Relaxed structures: MoAl12

One point defect at a time was put into MoAl12: Al vacancy; Mo-on-Al antisite; H interstitial. The perfect cell has 26 atoms. Its lattice was held, and the atoms relaxed.

A neutral Al vacancy in MoAl12 (Im-3), 26-atom cell, relaxed in PBEsol (VASP):
25
Lattice="0 7.5363 0 7.5363 0 0 0 0 -7.5363" pbc="T T T"
Al 2.293 0.03 -6.179
Al 3.842 2.374 -6.115
Al 3.73 5.16 -6.087
Al 5.196 7.53 -6.138
Al 0.011 1.391 -5.241
Al 1.426 3.767 -5.177
Al 6.094 3.777 -5.157
Al 7.513 6.135 -5.216
Al 2.356 1.442 -3.768
Al 5.167 1.422 -3.768
Mo 3.745 3.751 -3.768
Al 2.36 6.098 -3.768
Al 5.155 6.075 -3.768
Al 1.426 3.767 -2.359
Al 6.094 3.777 -2.379
Al 0.011 1.391 -2.295
Al 7.513 6.135 -2.32
Al 2.293 0.03 -1.357
Al 3.842 2.374 -1.422
Al 3.73 5.16 -1.449
Al 5.196 7.53 -1.398
Al 6.397 2.391 0
Al 1.351 5.186 0
Al 6.107 5.218 0
Mo 7.49 7.504 0

A neutral Mo-on-Al antisite in MoAl12 (Im-3), 26-atom cell, relaxed in PBEsol (VASP):
26
Lattice="0 7.5363 0 7.5363 0 0 0 0 -7.5363" pbc="T T T"
Al 2.344 0.004 -6.16
Al 5.238 0.041 -6.132
Al 3.735 2.398 -6.146
Al 3.775 5.194 -6.074
Al 0.02 1.402 -5.231
Al 1.452 3.728 -5.199
Al 6.065 3.775 -5.166
Al 7.523 6.101 -5.213
Al 2.406 1.413 -3.768
Al 5.188 1.494 -3.768
Mo 3.756 3.779 -3.768
Al 2.34 6.088 -3.768
Al 5.167 6.127 -3.768
Al 6.065 3.775 -2.37
Al 0.02 1.402 -2.305
Al 1.452 3.728 -2.338
Al 7.523 6.101 -2.323
Al 3.775 5.194 -1.462
Al 2.344 0.004 -1.376
Al 5.238 0.041 -1.404
Al 3.735 2.398 -1.39
Mo 1.404 2.276 0
Al 6.187 2.354 0
Al 1.338 5.118 0
Al 6.101 5.226 0
Mo 0.01 7.507 0

A neutral H interstitial in MoAl12 (Im-3), 26-atom cell, relaxed in PBEsol (VASP):
{"group": "Pmm2", "cell": {"a": 7.536, "b": 7.536, "c": 7.536}, "sites": [["Al", "2e", 0.1868, 0, 0.6975], ["Al", "2e", 0.1868, 0, 0.3101], ["Al", "2f", 0.313, 0.5, 0.1959], ["Al", "2f", 0.313, 0.5, 0.8117], ["Al", "2g", 0, 0.3055, 0.1892], ["Al", "2g", 0, 0.3055, 0.8184], ["Al", "2h", 0.5, 0.1924, 0.6922], ["Al", "2h", 0.5, 0.1924, 0.3154], ["Al", "4i", 0.1939, 0.3138, 0.5038], ["Al", "4i", 0.3087, 0.1863, 0.0038], ["H", "1b", 0, 0.5, 0.5038], ["Mo", "1a", 0, 0, 0.0038], ["Mo", "1d", 0.5, 0.5, 0.5038]]}
